Relaxed structures: YRuO4

Films of YRuO4 with (001) faces were cut to different thicknesses. Each has the bulk's composition, and bare surfaces. Indices refer to the conventional cell of the ordered crystal (P21/c). The in-plane lattice was held at the bulk's, and all atoms relaxed.

YRuO4 (P21/c), relaxed in PBEsol:
{"group": "P2_1/c", "cell": {"a": 7.473, "b": 5.23, "c": 7.286, "beta": 99.58}, "sites": [["O", "4e", 0.1133, 0.5163, 0.1734], ["O", "4e", 0.1825, 0.0058, 0.1245], ["O", "4e", 0.3353, 0.634, 0.9472], ["O", "4e", 0.4409, 0.0918, 0.8095], ["Ru", "4e", 0.342, 0.7285, 0.2024], ["Y", "4e", 0.1481, 0.2165, 0.3951]]}

The (001) surface of YRuO4 (P21/c), 3.6 Å film, relaxed in r2SCAN:
12
Lattice="7.4709 0 0 0 5.2409 0 0 0 15.835" pbc="T T F"
O 2.788 4.499 6.43
O 7.328 2.555 7.048
Y 1.784 1.237 7.1
O 7.187 0.129 7.15
O 4.32 1.94 7.26
Ru 5.948 1.39 7.756
Ru 3.341 4.01 8.079
O 4.969 4.56 8.575
O 2.102 2.749 8.685
Y 0.034 3.857 8.735
O 1.961 5.176 8.787
O 6.501 1.878 9.405

The (001) surface of YRuO4 (P21/c), 3.6 Å film, relaxed in PBEsol (doubtful: this method may have relaxed the cell to another structure than the given one):
12
Lattice="7.4727 0 0 0 5.23 0 0 0 15.835" pbc="T T F"
O 2.927 4.56 6.381
Y 1.724 1.171 7.12
O 7.263 2.484 7.097
O 7.208 0.079 7.211
O 4.325 2.156 7.359
Ru 5.893 1.276 7.859
Ru 3.398 3.891 7.976
O 4.966 4.771 8.476
O 2.083 2.694 8.623
Y 0.094 3.786 8.715
O 2.028 5.099 8.738
O 6.364 1.945 9.454

The (001) surface of YRuO4 (P21/c), 7.2 Å film, relaxed in r2SCAN:
24
Lattice="7.4709 0 0 0 5.2409 0 0 0 19.4277" pbc="T T F"
O 2.819 4.283 6.484
Y 2.042 1.033 7.004
O 6.766 2.654 7.001
O 0.016 0.237 7.368
O 4.162 2.077 7.371
Ru 5.907 1.258 7.765
Ru 3.525 3.759 8.131
O 4.967 4.914 8.117
O 1.878 2.61 8.494
Y 0.12 3.826 8.856
O 2.348 5.185 8.88
O 6.057 2.025 9.425
O 3.838 3.215 10.003
O 0.077 0.056 10.548
Y 2.304 1.415 10.571
O 0.546 2.631 10.933
O 4.928 0.326 11.311
Ru 6.37 1.482 11.297
Ru 3.988 3.983 11.663
O 5.733 3.164 12.057
O 2.408 5.004 12.059
O 3.129 2.587 12.427
Y 0.382 4.208 12.424
O 7.076 0.958 12.944

The (001) surface of YRuO4 (P21/c), 7.2 Å film, relaxed in PBEsol:
24
Lattice="7.4727 0 0 0 5.23 0 0 0 19.4277" pbc="T T F"
O 2.808 4.273 6.498
Y 2.054 1.02 7.032
O 6.77 2.666 7.031
O 0.019 0.247 7.38
O 4.168 2.078 7.379
Ru 5.909 1.256 7.778
Ru 3.527 3.752 8.141
O 4.961 4.909 8.113
O 1.889 2.605 8.509
Y 0.128 3.812 8.85
O 2.348 5.171 8.894
O 6.052 2.028 9.439
O 3.845 3.202 9.988
O 0.077 0.059 10.533
Y 2.296 1.418 10.578
O 0.536 2.625 10.919
O 4.936 0.321 11.315
Ru 6.37 1.478 11.287
Ru 3.989 3.974 11.65
O 5.729 3.152 12.049
O 2.406 4.983 12.047
O 3.127 2.564 12.396
Y 0.371 4.21 12.396
O 7.089 0.957 12.929

The (001) surface of YRuO4 (P21/c), 10.8 Å film, relaxed in r2SCAN:
36
Lattice="7.4709 0 0 0 5.2409 0 0 0 23.0205" pbc="T T F"
O 2.916 4.353 6.498
Y 1.997 1.031 6.996
O 6.802 2.611 6.96
O 0.016 0.178 7.341
O 4.178 2.092 7.483
Ru 5.934 1.237 7.741
O 4.997 4.916 8.132
Ru 3.546 3.77 8.153
O 1.898 2.624 8.461
Y 0.131 3.811 8.885
O 2.303 5.19 8.852
O 6.092 2.068 9.403
O 3.808 3.389 10.061
Y 2.511 1.476 10.487
O 7.388 5.204 10.567
O 4.736 0.51 11.032
O 0.62 2.521 10.956
Ru 6.383 1.457 11.219
Ru 4.118 4.077 11.801
O 5.765 3.13 11.989
O 2.41 5.141 12.064
O 3.113 2.583 12.453
Y 0.519 4.096 12.534
O 6.693 0.768 12.96
O 4.409 4.689 13.618
Y 2.899 1.19 14.135
O 0.727 2.57 14.168
O 1.132 0.004 14.56
Ru 6.956 1.149 14.868
O 5.504 2.296 14.889
Ru 4.567 3.857 15.279
O 6.323 4.712 15.538
O 3.014 2.799 15.68
Y 1.033 3.651 16.025
O 3.7 5.232 16.061
O 0.114 1.733 16.523

The (001) surface of YRuO4 (P21/c), 10.8 Å film, relaxed in PBEsol:
36
Lattice="7.4727 0 0 0 5.23 0 0 0 23.0205" pbc="T T F"
O 2.878 4.358 6.526
Y 1.947 1.024 7.034
O 6.889 2.59 7.012
O 7.458 0.146 7.356
O 4.205 2.121 7.481
Ru 5.938 1.239 7.768
O 4.964 4.934 8.14
Ru 3.541 3.774 8.167
O 1.928 2.608 8.497
Y 0.157 3.788 8.902
O 2.271 5.173 8.878
O 6.1 2.073 9.425
O 3.818 3.382 10.062
Y 2.532 1.478 10.501
O 7.354 5.176 10.57
O 4.734 0.512 11.036
O 0.632 2.501 10.966
Ru 6.382 1.459 11.221
Ru 4.121 4.074 11.799
O 5.77 3.127 11.984
O 2.399 5.116 12.055
O 3.15 2.561 12.45
Y 0.499 4.093 12.52
O 6.686 0.767 12.958
O 4.404 4.688 13.595
Y 2.874 1.173 14.118
O 0.76 2.558 14.142
O 1.102 5.223 14.523
Ru 6.962 1.159 14.853
O 5.54 2.319 14.881
Ru 4.566 3.854 15.253
O 6.299 4.736 15.539
O 3.045 2.761 15.664
Y 1.084 3.639 15.987
O 3.615 5.205 16.008
O 0.153 1.743 16.494
